Nb2Se8I (I422)

This crystal was modelled from Ta2Se8I (I422) by replacing Ta by Nb.

Structure relaxed by PBEsol in the program VASP. Relaxed separately: the machine-learned potential MACE-MPA-0.

Computing times, on virtual CPUs of a shared server
Method | k-points | One run
PBEsol (VASP) | 3×3×3 | not given
r2SCAN (GPAW) | 3×3×3 | 11 min on 6 CPUs
HSE06 (VASP) | 2×2×2 | not given
MACE-MPA-0 | n/a | under 1 s on 1 CPU
One run is the wall time to compute the 22-atom cell from scratch, at fixed geometry with those k-points, plus any analysis of its bands, orbitals and charges, which differs between methods.

The formation energy's elemental references include the I2 molecule.

The crystal is tetragonal, I422 (No. 97), with a = 9.432 Å, c = 12.755 Å. Its sites are Se 16k (0.048, 0.283, 0.3699), 16k (0.310, 0.123, 0.1203); I 4e (0, 0, 0.1548); Nb 4d (0, 1/2, 1/4), 4c (0, 1/2, 0).

At 0 K, MACE-MPA-0 finds a vibration that is very soft or unstable.

Formation energy (eV/atom): PBEsol gives −0.607, MACE-MPA-0 gives −0.592
Volume per atom (Å³): PBEsol gives 25.79, MACE-MPA-0 gives 28.64

It has no band gap in PBEsol.